Relaxed structures: AlSb

The outermost plane of Sb on both faces of a (110) film of AlSb was replaced by N or P. The film has 12 atoms in its cell. They relaxed, at the in-plane lattice that an earlier step gave it.

A (110) film of AlSb, about 13 Å thick, relaxed in PBEsol (VASP):
12
Lattice="6.1676 0 0 0 4.3611 0 0 0 23.905" pbc="T T F"
Sb 1.45 0 6.22
Al 2.689 2.181 7.091
Al 0.147 0 8.562
Sb 4.764 2.181 8.731
Sb 1.636 0 10.804
Al 3.192 2.181 10.911
Al 0.108 0 12.994
Sb 4.719 2.181 13.101
Sb 1.681 0 15.174
Al 3.23 2.181 15.343
Al 5.773 0 16.814
Sb 4.533 2.181 17.685

A (110) film of AlSb, about 13 Å thick, with N for the outermost Sb, relaxed in PBEsol (VASP):
12
Lattice="6.1676 0 0 0 4.3611 0 0 0 24.4663" pbc="T T F"
Al 2.241 2.181 7.747
N 1.805 0 7.751
Al 0.256 0 8.751
Sb 4.749 2.181 8.811
Sb 1.598 0 11.138
Al 3.229 2.181 11.077
Sb 4.681 2.181 13.328
Al 0.145 0 13.389
Sb 1.666 0 15.655
Al 3.339 2.181 15.715
Al 5.325 0 16.719
N 4.888 2.181 16.715

A (110) film of AlSb, about 13 Å thick, with P for the outermost Sb, relaxed in PBEsol (VASP):
12
Lattice="6.1676 0 0 0 4.3611 0 0 0 24.4663" pbc="T T F"
P 1.56 0 6.969
Al 2.537 2.181 7.516
Al 0.162 0 8.853
Sb 4.773 2.181 8.932
Sb 1.634 0 11.114
Al 3.212 2.181 11.145
Al 0.128 0 13.321
Sb 4.717 2.181 13.352
Sb 1.689 0 15.534
Al 3.246 2.181 15.614
Al 5.621 0 16.95
P 4.644 2.181 17.497
